Relaxed structures: NiSi

Films of NiSi with (001) faces were cut to different thicknesses. Each has the bulk's composition, and bare surfaces. The in-plane lattice was held at the bulk's, and all atoms relaxed.

The (001) surface of NiSi (Pnma), 8.4 Å film, relaxed in PBE (VASP):
12
Lattice="5.1457 0 0 0 3.3873 0 0 0 20.4457" pbc="T T F"
Si 4.164 2.54 6.717
Ni 2.672 0.847 7.155
Ni 0.055 0.847 7.779
Si 1.628 2.54 8.289
Si 3.512 0.847 9.318
Ni 5.102 2.54 9.887
Ni 2.529 2.54 10.558
Si 0.939 0.847 11.128
Si 4.201 2.54 12.157
Ni 2.628 0.847 12.666
Ni 0.099 0.847 13.291
Si 1.591 2.54 13.728
